Magnetic moments of SrCo9Ge4 (I4/mcm)

The starting structure is that of BaCu9Si4 (I4/mcm), with Cu replaced by Co, Ba replaced by Sr, and Si replaced by Ge.

Method
VASP relaxed the atoms and the lattice in PBE, with PBE PAW potentials (Co, Ge_d, Sr_sv), a 520 eV cutoff, Gaussian smearing of 0.1 eV and 5×5×5 k-points along the computed cell's own vectors. The spins are collinear and spin–orbit coupling is left out, so no moment has an orbital part. An atom's moment is the part within a sphere round it, so the atoms' moments needn't add up to the cell's. In a test, such moments on V to Ni lay typically 0.2 to 0.4 μB from measured ordered moments.

Computing times, on virtual CPUs of a shared server
Method | k-points | Work | Runs | Total CPU time
PBE (VASP) | 5×5×5 | 1 cell of 28 atoms, relaxed | 2 | 3.5 h
A total includes any relaxation, mostly from another method's geometry, and further runs for band edges, spin states, other properties or references, whose cells and meshes can differ.

The PBE formation energy is against the pure elements, each relaxed by the same method, and has no fitted corrections. In a test on known compounds, such values lay typically 0.05 eV per atom from measured enthalpies, and over 0.18 in one case of ten. It doesn't show whether the crystal is stable against other compounds.

Results
Property | Method and value
Net spin moment of the 28-atom cell | PBE gives 14.48 μB
Formation energy | PBE gives −0.188 eV/atom
Volume | PBE gives 13.32 Å³ per atom

In PBE the state given has parallel spins, and no gap or one of under 0.1 eV. Its spins started with sizes of 2.5 μB on Co. The crystal was relaxed from a start with parallel spins. No other order was tried, so the true one is left open. The relaxation kept the symmetry of the atoms and their starting spins. Any distortions of under 0.02 Å were then averaged out.

Structure
The crystal is tetragonal (I4/mcm). Its 28-atom cell in JSON:
{"lattice_angstrom": [[-3.9606, 3.9606, 5.9439], [3.9606, -3.9606, 5.9439], [3.9606, 3.9606, -5.9439]], "species": ["Co", "Co", "Co", "Co", "Co", "Co", "Co", "Co", "Co", "Co", "Co", "Co", "Co", "Co", "Co", "Co", "Co", "Co", "Ge", "Ge", "Ge", "Ge", "Ge", "Ge", "Ge", "Ge", "Sr", "Sr"], "fractional": [[0.4348, 0.6996, 0.1343], [0.6996, 0.5652, 0.2648], [0.3004, 0.4348, 0.7352], [0.9348, 0.8004, 0.7352], [0.5652, 0.3004, 0.8657], [0.297, 0.5555, 0.5], [0.0555, 0.797, 0.5], [0.703, 0.4445, 0.5], [0.9445, 0.203, 0.5], [0.4445, 0.9445, 0.7415], [0.203, 0.703, 0.2585], [0.5555, 0.0555, 0.2585], [0.1996, 0.9348, 0.1343], [0.0652, 0.1996, 0.2648], [0.0, 0.5, 0.5], [0.5, 0.0, 0.5], [0.797, 0.297, 0.7415], [0.8004, 0.0652, 0.8657], [0.2993, 0.7993, 0.8465], [0.0471, 0.5471, 0.8465], [0.5471, 0.7007, 0.5], [0.7993, 0.9529, 0.5], [0.4529, 0.2993, 0.5], [0.9529, 0.4529, 0.1535], [0.7007, 0.2007, 0.1535], [0.2007, 0.0471, 0.5], [0.75, 0.75, 0.0], [0.25, 0.25, 0.0]]}

Spin moments in μB, in the same order of atoms:
PBE: 1.27 1.27 1.27 1.27 1.27 0.45 0.45 0.45 0.45 0.45 0.45 0.45 1.27 1.27 0.79 0.79 0.45 1.27 −0.05 −0.05 −0.05 −0.05 −0.05 −0.05 −0.05 −0.05 −0.02 −0.02